Relaxed structures: Ti3Ta2Al2C3

One point defect at a time was put into Ti3Ta2Al2C3: C vacancy (site 3 of 3); Ti vacancy (site 2 of 3). The perfect cell has 40 atoms. Its lattice was held, and the atoms relaxed.

Ti3Ta2Al2C3 (R3m), relaxed in r2SCAN:
{"group": "R3m", "cell": {"a": 3.083, "c": 48.725}, "sites": [["Al", "3a", 0, 0, 0.4043], ["Al", "3a", 0, 0, 0.596], ["C", "3a", 0, 0, 0.1392], ["C", "3a", 0, 0, 0.8609], ["C", "3a", 0, 0, 0.9989], ["Ta", "3a", 0, 0, 0.5], ["Ta", "3a", 0, 0, 0.6916], ["Ti", "3a", 0, 0, 0.2167], ["Ti", "3a", 0, 0, 0.3089], ["Ti", "3a", 0, 0, 0.7834]]}

Ti3Ta2Al2C3 (R3m), relaxed in PBEsol:
{"group": "R3m", "cell": {"a": 3.069, "c": 48.429}, "sites": [["Al", "3a", 0, 0, 0.404], ["Al", "3a", 0, 0, 0.5955], ["C", "3a", 0, 0, 0.0012], ["C", "3a", 0, 0, 0.139], ["C", "3a", 0, 0, 0.8608], ["Ta", "3a", 0, 0, 0.3086], ["Ta", "3a", 0, 0, 0.5], ["Ti", "3a", 0, 0, 0.2165], ["Ti", "3a", 0, 0, 0.6911], ["Ti", "3a", 0, 0, 0.7834]]}

A neutral C vacancy (site 3 of 3) in Ti3Ta2Al2C3 (R3m), 40-atom cell, relaxed in r2SCAN:
{"group": "R3m", "cell": {"a": 6.165, "c": 48.725}, "sites": [["Al", "3a", 0, 0, 0.4042], ["Al", "3a", 0, 0, 0.5958], ["Al", "9b", 0.0009, 0.5005, 0.5961], ["Al", "9b", 0.0029, 0.5015, 0.4044], ["C", "3a", 0, 0, 0.1392], ["C", "3a", 0, 0, 0.8609], ["C", "9b", 0.0002, 0.5001, 0.1393], ["C", "9b", 0.0014, 0.5007, 0.999], ["C", "9b", 0.1667, 0.3334, 0.1943], ["Ta", "3a", 0, 0, 0.5001], ["Ta", "3a", 0, 0, 0.6912], ["Ta", "9b", 0.1667, 0.3334, 0.8334], ["Ta", "9b", 0.1678, 0.3357, 0.0252], ["Ti", "3a", 0, 0, 0.2166], ["Ti", "3a", 0, 0, 0.3091], ["Ti", "3a", 0, 0, 0.7836], ["Ti", "9b", 0.0118, 0.5059, 0.3083], ["Ti", "9b", 0.1668, 0.3337, 0.5501], ["Ti", "9b", 0.1669, 0.3338, 0.1167]]}

A neutral C vacancy (site 3 of 3) in Ti3Ta2Al2C3 (R3m), 40-atom cell, relaxed in PBEsol:
{"group": "R3m", "cell": {"a": 6.138, "c": 48.429}, "sites": [["Al", "3a", 0, 0, 0.4042], ["Al", "3a", 0, 0, 0.5958], ["Al", "9b", 0.1672, 0.3345, 0.7372], ["Al", "9b", 0.1678, 0.3357, 0.9288], ["C", "3a", 0, 0, 0.139], ["C", "3a", 0, 0, 0.8609], ["C", "9b", 0.0001, 0.5, 0.1389], ["C", "9b", 0.1668, 0.3335, 0.1941], ["C", "9b", 0.1674, 0.3348, 0.3344], ["Ta", "3a", 0, 0, 0.3089], ["Ta", "3a", 0, 0, 0.4999], ["Ta", "9b", 0.0001, 0.5, 0.4999], ["Ta", "9b", 0.0018, 0.5009, 0.3083], ["Ti", "3a", 0, 0, 0.2163], ["Ti", "3a", 0, 0, 0.6909], ["Ti", "3a", 0, 0, 0.7835], ["Ti", "9b", 0.0003, 0.5002, 0.7833], ["Ti", "9b", 0.0005, 0.5002, 0.2165], ["Ti", "9b", 0.1723, 0.3446, 0.025]]}

A neutral Ti vacancy (site 2 of 3) in Ti3Ta2Al2C3 (R3m), 40-atom cell, relaxed in r2SCAN:
{"group": "R3m", "cell": {"a": 6.165, "c": 48.725}, "sites": [["Al", "3a", 0, 0, 0.4038], ["Al", "3a", 0, 0, 0.5965], ["Al", "9b", 0.1697, 0.3393, 0.7372], ["Al", "9b", 0.1704, 0.3408, 0.93], ["C", "3a", 0, 0, 0.1391], ["C", "3a", 0, 0, 0.8608], ["C", "3a", 0, 0, 0.9984], ["C", "9b", 0.1669, 0.3338, 0.4723], ["C", "9b", 0.1669, 0.3338, 0.1942], ["C", "9b", 0.1726, 0.3451, 0.3335], ["Ta", "3a", 0, 0, 0.4999], ["Ta", "3a", 0, 0, 0.6925], ["Ta", "9b", 0.0005, 0.5002, 0.4999], ["Ta", "9b", 0.1697, 0.3395, 0.0235], ["Ti", "3a", 0, 0, 0.2165], ["Ti", "3a", 0, 0, 0.7829], ["Ti", "9b", 0.0004, 0.5002, 0.7834], ["Ti", "9b", 0.0032, 0.5016, 0.3095], ["Ti", "9b", 0.1669, 0.3337, 0.5499]]}

A neutral Ti vacancy (site 2 of 3) in Ti3Ta2Al2C3 (R3m), 40-atom cell, relaxed in PBEsol:
{"group": "R3m", "cell": {"a": 6.138, "c": 48.429}, "sites": [["Al", "3a", 0, 0, 0.4035], ["Al", "3a", 0, 0, 0.596], ["Al", "9b", 0.005, 0.5025, 0.596], ["Al", "9b", 0.0073, 0.5036, 0.4034], ["C", "3a", 0, 0, 0.0016], ["C", "3a", 0, 0, 0.1391], ["C", "3a", 0, 0, 0.8608], ["C", "9b", 0.0004, 0.5002, 0.861], ["C", "9b", 0.0005, 0.5002, 0.139], ["C", "9b", 0.0101, 0.505, 0.0001], ["Ta", "3a", 0, 0, 0.3077], ["Ta", "3a", 0, 0, 0.5], ["Ta", "9b", 0.0056, 0.5028, 0.3099], ["Ta", "9b", 0.1669, 0.3338, 0.8334], ["Ti", "3a", 0, 0, 0.2169], ["Ti", "3a", 0, 0, 0.7835], ["Ti", "9b", 0.0002, 0.5001, 0.7834], ["Ti", "9b", 0.1669, 0.3337, 0.5498], ["Ti", "9b", 0.1683, 0.3366, 0.0238]]}
